Relaxed structures: IrAs3

In IrAs3, one Ir atom in 8 was replaced by Co, Rh or Os. All runs used one cell of 32 atoms, in which the atoms and the lattice relaxed.

IrAs3 (Im-3), relaxed in r2SCAN:
{"group": "Im-3", "cell": {"a": 8.514}, "sites": [["As", "24g", 0, 0.145, 0.3479], ["Ir", "8c", 0.25, 0.25, 0.25]]}

IrAs3 (Im-3), relaxed in PBEsol:
{"group": "Im-3", "cell": {"a": 8.483}, "sites": [["As", "24g", 0, 0.1459, 0.3479], ["Ir", "8c", 0.25, 0.25, 0.25]]}

IrAs3 (Im-3), relaxed in r2SCAN+rVV10:
{"group": "Im-3", "cell": {"a": 8.49}, "sites": [["As", "24g", 0, 0.145, 0.3478], ["Ir", "8c", 0.25, 0.25, 0.25]]}

Co substituting for Ir in IrAs3 (Im-3), 1 in 8, relaxed in r2SCAN:
{"group": "R-3", "cell": {"a": 11.979, "c": 14.723}, "sites": [["As", "18f", 0.0175, 0.8403, 0.0838], ["As", "18f", 0.0201, 0.8358, 0.5857], ["As", "18f", 0.0513, 0.453, 0.349], ["As", "18f", 0.0541, 0.4552, 0.8488], ["Co", "3a", 0, 0, 0], ["Ir", "3b", 0, 0, 0.5], ["Ir", "9d", 0, 0.5, 0.5], ["Ir", "9e", 0, 0.5, 0]]}

Co substituting for Ir in IrAs3 (Im-3), 1 in 8, relaxed in PBEsol:
{"group": "R-3", "cell": {"a": 11.931, "c": 14.671}, "sites": [["As", "18f", 0.0165, 0.8406, 0.0832], ["As", "18f", 0.0197, 0.8354, 0.5853], ["As", "18f", 0.0505, 0.4521, 0.3492], ["As", "18f", 0.0538, 0.4547, 0.849], ["Co", "3a", 0, 0, 0], ["Ir", "3b", 0, 0, 0.5], ["Ir", "9d", 0, 0.5, 0.5], ["Ir", "9e", 0, 0.5, 0]]}

Co substituting for Ir in IrAs3 (Im-3), 1 in 8, relaxed in r2SCAN+rVV10:
{"group": "R-3", "cell": {"a": 11.943, "c": 14.681}, "sites": [["As", "18f", 0.0174, 0.8404, 0.0838], ["As", "18f", 0.0201, 0.8358, 0.5857], ["As", "18f", 0.0513, 0.453, 0.349], ["As", "18f", 0.0542, 0.4552, 0.8488], ["Co", "3a", 0, 0, 0], ["Ir", "3b", 0, 0, 0.5], ["Ir", "9d", 0, 0.5, 0.5], ["Ir", "9e", 0, 0.5, 0]]}

Rh substituting for Ir in IrAs3 (Im-3), 1 in 8, relaxed in r2SCAN:
{"group": "R-3", "cell": {"a": 12.04, "c": 14.743}, "sites": [["As", "18f", 0.0192, 0.8358, 0.0853], ["As", "18f", 0.0192, 0.8356, 0.5857], ["As", "18f", 0.0531, 0.454, 0.3491], ["As", "18f", 0.0532, 0.4541, 0.849], ["Ir", "3b", 0, 0, 0.5], ["Ir", "9d", 0, 0.5, 0.5], ["Ir", "9e", 0, 0.5, 0], ["Rh", "3a", 0, 0, 0]]}

Rh substituting for Ir in IrAs3 (Im-3), 1 in 8, relaxed in PBEsol:
{"group": "R-3", "cell": {"a": 11.994, "c": 14.689}, "sites": [["As", "18f", 0.0185, 0.8357, 0.0849], ["As", "18f", 0.0187, 0.8353, 0.5854], ["As", "18f", 0.0526, 0.4533, 0.3494], ["As", "18f", 0.0529, 0.4535, 0.8492], ["Ir", "3b", 0, 0, 0.5], ["Ir", "9d", 0, 0.5, 0.5], ["Ir", "9e", 0, 0.5, 0], ["Rh", "3a", 0, 0, 0]]}

Rh substituting for Ir in IrAs3 (Im-3), 1 in 8, relaxed in r2SCAN+rVV10:
{"group": "R-3", "cell": {"a": 12.004, "c": 14.7}, "sites": [["As", "18f", 0.0192, 0.8359, 0.0853], ["As", "18f", 0.0193, 0.8357, 0.5857], ["As", "18f", 0.0531, 0.454, 0.3491], ["As", "18f", 0.0532, 0.4542, 0.849], ["Ir", "3b", 0, 0, 0.5], ["Ir", "9d", 0, 0.5, 0.5], ["Ir", "9e", 0, 0.5, 0], ["Rh", "3a", 0, 0, 0]]}

Os substituting for Ir in IrAs3 (Im-3), 1 in 8, relaxed in r2SCAN:
{"group": "R-3", "cell": {"a": 12.048, "c": 14.734}, "sites": [["As", "18f", 0.0194, 0.8368, 0.0852], ["As", "18f", 0.0195, 0.8354, 0.5856], ["As", "18f", 0.0524, 0.4537, 0.8486], ["As", "18f", 0.0527, 0.4538, 0.3489], ["Ir", "3b", 0, 0, 0.5], ["Ir", "9d", 0, 0.5, 0.5], ["Ir", "9e", 0, 0.5, 0], ["Os", "3a", 0, 0, 0]]}

Os substituting for Ir in IrAs3 (Im-3), 1 in 8, relaxed in PBEsol:
{"group": "R-3", "cell": {"a": 12.004, "c": 14.683}, "sites": [["As", "18f", 0.0187, 0.8365, 0.0849], ["As", "18f", 0.0189, 0.8351, 0.5852], ["As", "18f", 0.0522, 0.453, 0.3491], ["As", "18f", 0.0522, 0.4532, 0.8489], ["Ir", "3b", 0, 0, 0.5], ["Ir", "9d", 0, 0.5, 0.5], ["Ir", "9e", 0, 0.5, 0], ["Os", "3a", 0, 0, 0]]}

Os substituting for Ir in IrAs3 (Im-3), 1 in 8, relaxed in r2SCAN+rVV10:
{"group": "R-3", "cell": {"a": 12.014, "c": 14.691}, "sites": [["As", "18f", 0.0194, 0.8368, 0.0852], ["As", "18f", 0.0195, 0.8355, 0.5856], ["As", "18f", 0.0524, 0.4537, 0.8486], ["As", "18f", 0.0528, 0.4538, 0.3489], ["Ir", "3b", 0, 0, 0.5], ["Ir", "9d", 0, 0.5, 0.5], ["Ir", "9e", 0, 0.5, 0], ["Os", "3a", 0, 0, 0]]}
